Relaxed structures: Sc2S3

In Sc2S3, one Sc atom in 16 (site 1 of 2) was replaced by Ti, Y or Cd. All runs used one cell of 40 atoms, in which the atoms and the lattice relaxed.

Ti substituting for Sc (site 1 of 2) in Sc2S3 (Fddd), 1 in 16, spin-polarized, relaxed in r2SCAN:
40
Lattice="-7.4095 0.0088 0 -0.0124 10.4 0 -0.0062 5.2 -10.9999" pbc="T T T"
S -1.931 5.199 -10.987
S -1.792 10.406 -10.987
Sc -5.566 7.807 -10.948
Sc -1.868 13.002 -10.91
S -3.659 7.753 -9.221
S -0.064 7.851 -9.221
S -7.332 12.979 -9.171
S -3.814 13.034 -9.171
Sc -3.728 5.191 -9.148
Sc -7.404 10.422 -9.148
S -5.518 5.112 -7.285
S -1.924 5.245 -7.284
Sc -1.862 7.802 -7.343
S -1.799 10.36 -7.284
S -5.615 10.502 -7.285
Ti -5.573 13.007 -7.324
Sc -0.009 5.187 -5.575
Sc -3.715 10.418 -5.575
S -7.31 13 -5.557
S -3.836 13.014 -5.557
Sc -3.722 5.214 -5.458
S -3.648 7.807 -5.503
S -0.075 7.797 -5.503
Sc -7.411 10.4 -5.458
Sc -5.56 2.607 -3.66
S -5.631 5.16 -3.733
S -1.802 5.243 -3.732
Sc -1.862 7.802 -3.66
S -1.921 10.361 -3.732
S -5.502 10.453 -3.733
S -3.764 2.559 -1.785
S -7.356 2.655 -1.785
Sc -0.011 5.205 -1.84
S -3.644 7.847 -1.753
S -0.079 7.757 -1.753
Sc -3.712 10.4 -1.84
Sc -1.855 2.602 -0.048
S -5.629 5.209 -0.002
Sc -5.566 7.807 -0.035
S -5.504 10.405 -0.002

Ti substituting for Sc (site 1 of 2) in Sc2S3 (Fddd), 1 in 16, spin-polarized, relaxed in PBEsol (doubtful):
40
Lattice="-7.3003 0.016 0 -0.0224 10.2385 0 -0.0112 5.1193 -10.826" pbc="T T T"
S -1.877 5.119 -10.816
Sc -5.492 7.691 -10.79
S -1.807 10.247 -10.816
S -5.535 10.257 -10.821
S -5.471 15.364 -10.821
Sc -1.853 12.802 -10.74
S -3.633 7.658 -9.054
S -0.051 7.708 -9.054
Sc -3.667 5.122 -9.014
Sc -7.317 10.26 -9.014
S -7.257 12.811 -8.978
S -3.749 12.809 -8.978
S -5.471 5.015 -7.203
S -1.883 5.143 -7.187
Sc -1.842 7.683 -7.231
S -1.801 10.223 -7.187
S -5.514 10.366 -7.203
Ti -5.503 12.81 -7.23
Sc -0.025 5.123 -5.463
Sc -3.659 10.243 -5.463
S -7.234 12.809 -5.501
S -3.773 12.811 -5.501
Sc -3.668 5.137 -5.38
S -3.631 7.686 -5.414
S -0.052 7.679 -5.414
Sc -7.316 10.245 -5.38
S -5.533 5.107 -3.659
S -1.805 5.137 -3.652
S -1.879 10.228 -3.652
S -5.451 10.275 -3.659
Sc -5.481 2.572 -3.608
Sc -1.842 7.683 -3.584
S -3.694 2.546 -1.781
S -7.267 2.597 -1.781
Sc -0.012 5.125 -1.81
Sc -3.672 10.241 -1.81
S -3.621 7.705 -1.736
S -0.063 7.661 -1.736
Sc -1.831 2.564 -0.043
Sc -5.492 7.691 -0.01

Ti substituting for Sc (site 1 of 2) in Sc2S3 (Fddd), 1 in 16, spin-polarized, relaxed in HSE06:
40
Lattice="-7.4095 0.0073 0 -0.0103 10.4007 0 -0.0051 5.2003 -10.9985" pbc="T T T"
S -1.936 5.199 -10.986
S -1.784 10.406 -10.986
Sc -5.565 7.806 -10.946
Sc -1.865 13.003 -10.91
S -3.651 7.749 -9.226
S -0.069 7.856 -9.226
S -7.327 12.968 -9.185
S -3.813 13.045 -9.185
Sc -3.728 5.194 -9.15
Sc -7.402 10.418 -9.15
S -5.51 5.112 -7.276
S -1.93 5.252 -7.276
Sc -1.86 7.802 -7.338
S -1.79 10.352 -7.276
S -5.619 10.5 -7.276
Ti -5.57 13.006 -7.324
Sc -0.005 5.189 -5.573
Sc -3.715 10.415 -5.573
S -7.307 13.001 -5.55
S -3.833 13.012 -5.55
Sc -3.719 5.211 -5.456
S -3.64 7.806 -5.501
S -0.08 7.798 -5.501
Sc -7.411 10.401 -5.456
Sc -5.56 2.606 -3.667
S -5.633 5.153 -3.736
S -1.794 5.251 -3.737
Sc -1.86 7.802 -3.662
S -1.926 10.354 -3.737
S -5.496 10.459 -3.736
S -3.77 2.552 -1.778
S -7.349 2.66 -1.778
Sc -0.009 5.204 -1.836
Sc -3.711 10.4 -1.836
S -0.083 7.751 -1.75
S -3.638 7.854 -1.75
Sc -1.855 2.602 -0.05
S -5.633 5.207 -0.003
Sc -5.565 7.806 -0.038
S -5.497 10.405 -0.003

Y substituting for Sc (site 1 of 2) in Sc2S3 (Fddd), 1 in 16, relaxed in r2SCAN:
40
Lattice="-7.4317 -0.0172 0 0.0241 10.4538 0 0.012 5.2269 -11.1372" pbc="T T T"
S -5.477 5.217 -11.13
Sc -5.556 7.827 -11.075
S -5.635 10.438 -11.13
S -7.379 12.98 -9.429
S -3.708 13.129 -9.429
Sc -3.675 5.238 -9.288
S -3.622 7.785 -9.349
S -0.058 7.887 -9.349
Sc -0.005 10.434 -9.288
Y -5.544 13.054 -7.46
Sc -1.84 7.836 -7.424
S -5.469 5.273 -7.334
S -1.901 5.276 -7.349
S -5.643 10.382 -7.334
S -1.779 10.396 -7.349
Sc -7.414 5.227 -5.6
S -3.613 7.833 -5.563
S -0.067 7.839 -5.563
Sc -3.698 10.428 -5.6
S -7.399 2.6 -5.477
S -3.736 2.601 -5.477
Sc -3.692 5.221 -5.495
Sc 0.012 10.451 -5.495
S -5.622 5.16 -3.764
S -1.774 5.285 -3.765
S -1.906 10.387 -3.765
S -5.489 10.495 -3.764
Sc -5.568 2.601 -3.686
Sc -1.84 7.836 -3.718
Sc -7.416 5.201 -1.863
Sc -3.696 10.454 -1.863
S -7.354 2.65 -1.776
S -3.781 2.552 -1.776
S -0.033 7.781 -1.829
S -3.646 7.891 -1.829
Sc -1.852 2.609 -0.06
Sc -5.556 7.827 -0.103
S -1.775 5.218 -0.02
Sc -1.84 7.836 -0.017
S -1.904 10.454 -0.02

Y substituting for Sc (site 1 of 2) in Sc2S3 (Fddd), 1 in 16, relaxed in PBEsol:
40
Lattice="-7.3389 -0.0175 0 0.0245 10.3099 0 0.0123 5.155 -10.9932" pbc="T T T"
S -5.427 5.145 -10.985
S -5.544 10.294 -10.985
Sc -5.486 7.719 -10.936
S -7.299 12.817 -9.296
S -3.648 12.931 -9.296
Sc -3.629 5.165 -9.166
S -3.589 7.695 -9.213
S -0.044 7.761 -9.213
Sc -0.004 10.291 -9.166
Y -5.474 12.874 -7.36
S -5.411 5.219 -7.252
S -1.865 5.186 -7.267
Sc -1.816 7.728 -7.33
S -5.561 10.22 -7.252
S -1.767 10.27 -7.267
Sc -7.32 5.154 -5.523
S -3.588 7.724 -5.492
S -0.045 7.732 -5.492
Sc -3.651 10.285 -5.523
S -7.328 2.565 -5.404
S -3.668 2.564 -5.404
Sc -3.644 5.149 -5.429
Sc 0.012 10.308 -5.429
S -5.539 5.106 -3.702
S -1.762 5.194 -3.703
Sc -1.816 7.728 -3.67
S -5.433 10.333 -3.702
S -1.87 10.262 -3.703
Sc -5.498 2.564 -3.635
S -3.722 2.534 -1.766
S -7.274 2.595 -1.766
Sc -7.322 5.129 -1.84
S -0.019 7.692 -1.822
S -3.614 7.764 -1.822
Sc -3.649 10.31 -1.84
Sc -1.829 2.573 -0.052
Sc -5.486 7.719 -0.096
S -1.772 5.147 -0.02
Sc -1.816 7.728 -0.029
S -1.861 10.309 -0.02

Y substituting for Sc (site 1 of 2) in Sc2S3 (Fddd), 1 in 16, relaxed in HSE06:
40
Lattice="-7.4301 -0.0175 0 0.0245 10.4467 0 0.0123 5.2234 -11.1259" pbc="T T T"
S -5.47 5.213 -11.118
Sc -5.554 7.822 -11.062
S -5.638 10.43 -11.118
S -7.371 12.967 -9.425
S -3.712 13.124 -9.425
Sc -3.674 5.234 -9.282
S -3.616 7.774 -9.345
S -0.063 7.887 -9.345
Sc -0.005 10.427 -9.282
Y -5.542 13.045 -7.45
Sc -1.839 7.831 -7.413
S -5.461 5.264 -7.321
S -1.905 5.277 -7.336
S -5.647 10.379 -7.321
S -1.773 10.384 -7.336
Sc -7.411 5.223 -5.595
S -3.608 7.827 -5.558
S -0.071 7.834 -5.558
Sc -3.697 10.421 -5.595
S -7.392 2.599 -5.472
S -3.741 2.598 -5.472
Sc -3.691 5.217 -5.488
Sc 0.012 10.445 -5.488
S -5.626 5.152 -3.765
S -1.768 5.285 -3.767
S -1.91 10.376 -3.767
S -5.483 10.492 -3.765
Sc -5.566 2.599 -3.686
Sc -1.839 7.831 -3.718
Sc -7.414 5.197 -1.858
Sc -3.695 10.447 -1.858
S -3.786 2.545 -1.769
S -7.347 2.652 -1.769
S -0.038 7.771 -1.823
S -3.64 7.89 -1.823
Sc -1.851 2.607 -0.062
Sc -5.554 7.822 -0.103
S -1.77 5.215 -0.02
Sc -1.839 7.831 -0.016
S -1.908 10.446 -0.02

Cd substituting for Sc (site 1 of 2) in Sc2S3 (Fddd), 1 in 16, relaxed in r2SCAN:
40
Lattice="-7.4175 -0.0062 0 0.0087 10.4027 0 0.0044 5.2013 -11.1092" pbc="T T T"
Sc -1.843 13.002 -11.093
Sc -5.557 7.797 -11.041
S -7.38 12.959 -9.402
S -3.725 13.038 -9.402
Sc -3.706 5.161 -9.251
S -3.635 7.742 -9.315
S -0.06 7.859 -9.315
Sc -7.407 10.434 -9.251
Sc -1.848 7.8 -7.417
Cd -5.552 12.999 -7.36
S -5.484 5.223 -7.339
S -1.911 5.236 -7.347
S -5.629 10.371 -7.339
S -1.784 10.365 -7.347
Sc -7.406 5.16 -5.622
S -3.621 7.807 -5.564
S -0.074 7.794 -5.564
Sc -3.707 10.435 -5.622
Sc -3.705 5.191 -5.5
Sc 0.009 10.41 -5.5
S -3.698 2.61 -5.422
S -0.006 2.588 -5.422
S -5.625 5.151 -3.769
S -1.783 5.255 -3.765
S -1.913 10.346 -3.765
S -5.488 10.444 -3.769
Sc -5.561 2.596 -3.67
Sc -1.848 7.8 -3.704
Sc 0.001 5.2 -1.867
Sc -3.697 10.4 -1.867
S -7.349 2.639 -1.77
S -3.773 2.553 -1.77
S -0.044 7.75 -1.831
S -3.652 7.851 -1.831
Sc -5.557 7.797 -0.062
S -5.486 -0.002 -0.004
S -1.93 0.009 -0.019
Sc -1.852 2.599 -0.044
S -5.635 5.194 -0.004
S -1.775 5.19 -0.019

Cd substituting for Sc (site 1 of 2) in Sc2S3 (Fddd), 1 in 16, relaxed in PBEsol:
40
Lattice="-7.3228 -0.0054 0 0.0075 10.2618 0 0.0037 5.1309 -10.9603" pbc="T T T"
Sc -1.821 12.826 -10.951
Sc -5.487 7.692 -10.902
S -7.294 12.805 -9.263
S -3.671 12.842 -9.263
S -3.603 7.653 -9.176
S -0.047 7.737 -9.176
Sc -3.664 5.087 -9.127
Sc -7.309 10.297 -9.127
S -1.878 5.147 -7.265
S -5.431 5.181 -7.258
Sc -1.825 7.695 -7.32
S -5.542 10.204 -7.258
S -1.772 10.243 -7.265
Cd -5.483 12.823 -7.221
Sc -7.314 5.086 -5.544
S -3.598 7.704 -5.492
S -0.052 7.687 -5.492
Sc -3.659 10.298 -5.544
Sc -3.661 5.127 -5.436
Sc -7.312 10.258 -5.436
S -3.615 2.577 -5.334
S -0.042 2.551 -5.334
S -5.543 5.099 -3.708
S -1.775 5.167 -3.7
Sc -1.825 7.695 -3.659
S -1.875 10.223 -3.7
S -5.43 10.286 -3.708
Sc -5.49 2.561 -3.624
S -3.712 2.536 -1.761
S -7.269 2.587 -1.761
Sc -0.001 5.13 -1.844
S -3.62 7.727 -1.823
S -0.03 7.663 -1.823
Sc -3.649 10.26 -1.844
Sc -5.487 7.692 -0.059
S -1.884 0.008 -0.02
Sc -1.829 2.564 -0.036
S -5.542 5.125 -0.007
S -1.773 5.12 -0.02
S -5.431 10.26 -0.007

Cd substituting for Sc (site 1 of 2) in Sc2S3 (Fddd), 1 in 16, relaxed in HSE06:
40
Lattice="-7.4075 -0.0083 0 0.0116 10.4027 0 0.0058 5.2014 -11.1106" pbc="T T T"
Sc -1.837 13.001 -11.097
Sc -5.547 7.796 -11.04
S -7.363 12.951 -9.413
S -3.719 13.044 -9.413
Sc -3.7 5.16 -9.257
S -3.623 7.734 -9.322
S -0.063 7.866 -9.322
Sc -7.394 10.431 -9.257
Sc -1.843 7.8 -7.418
Cd -5.541 12.997 -7.352
S -5.467 5.219 -7.332
S -1.911 5.242 -7.342
S -5.627 10.373 -7.332
S -1.776 10.358 -7.342
Sc -7.391 5.161 -5.626
S -3.611 7.806 -5.565
S -0.075 7.794 -5.565
Sc -3.702 10.431 -5.626
Sc -3.698 5.191 -5.5
Sc 0.012 10.408 -5.5
S -3.694 2.608 -5.416
S -0.004 2.589 -5.416
S -5.62 5.144 -3.774
S -1.772 5.259 -3.773
S -1.914 10.341 -3.773
S -5.474 10.447 -3.774
Sc -5.553 2.594 -3.67
Sc -1.843 7.8 -3.708
Sc 0.004 5.199 -1.862
Sc -3.69 10.401 -1.862
S -3.773 2.547 -1.763
S -7.333 2.642 -1.763
S -0.046 7.743 -1.829
S -3.641 7.857 -1.829
Sc -5.547 7.796 -0.063
S -5.476 -0.004 -0.005
S -1.931 0.009 -0.02
Sc -1.849 2.599 -0.044
S -5.629 5.193 -0.005
S -1.767 5.188 -0.02
